InGaAlAs3 (I4mm)

The starting structure is that of InAs (Fm-3m), with 1/3 of the In replaced by Ga and 1/3 of the In replaced by Al in one ordered arrangement.

How was it computed?
VASP relaxed the cell in r2SCAN, with PBE PAW potentials (Al, Ga_d, As, In_d), a 520 eV cutoff, Gaussian smearing of 0.1 eV. A copy was also relaxed with PBEsol (VASP) and the machine-learned potential PET-MAD-S 1.6.

Computing times, on virtual CPUs of a shared Intel Xeon server
Method | k-points | One run
r2SCAN (VASP) | 10×10×10 | 4.3 min on 1 CPU
PBEsol (VASP) | 10×10×10 | 2.1 min on 1 CPU
SCAN (VASP) | 10×10×10 | 8.8 min on 1 CPU
r2SCAN-L (VASP) | 10×10×10 | 2.8 min on 2 CPUs
HSE06 (VASP) | 6×6×6 | 18 min on 16 CPUs
PET-MAD-S 1.6 | n/a | under 1 s on 1 CPU
One run is the wall time to compute the 6-atom cell from scratch, at fixed geometry with those k-points, plus any analysis of its bands, orbitals and charges, which differs between methods.

A machine-learned potential finds that this structure, once disturbed, distorts and gains at least 242 meV per atom. The density of states is a broadened average over interpolated bands, and can be 20% or more from the value at the Fermi level itself.

Where are the atoms?
The crystal is tetragonal (I4mm). Its primitive cell in extended XYZ format, in Å:
6
Lattice="0 -3.661 0 -3.661 0 0 1.8305 -1.8305 -9.6753" pbc="T T T"
Al 0 -3.661 -9.441
Ga 0 -3.661 -2.806
As 0 -3.661 -0.332
As -1.831 -1.831 -3.418
As 0 -3.661 -6.964
In -1.831 -1.831 -6.064

What is known of its stability?
At 0 K, PET-MAD-S 1.6 finds it unstable, with imaginary vibration in a supercell of 24 atoms (down to 88i cm⁻¹).

What does the calculation predict?
Property | r2SCAN | PBEsol | PET-MAD-S 1.6
Formation energy (eV/atom) | −0.170 | −0.095 | −0.172
Volume per atom (Å³) | 21.61 | 21.27 | 21.62
Bulk modulus (GPa) | n/a | n/a | 71
Density of states at E_F (states/eV per atom) | 0.30 | 0.34 | n/a

It has no band gap in r2SCAN, and the states at the Fermi level are mainly As p. The tight-binding model GFN1-xTB has no result, as it relaxes the crystal to another structure.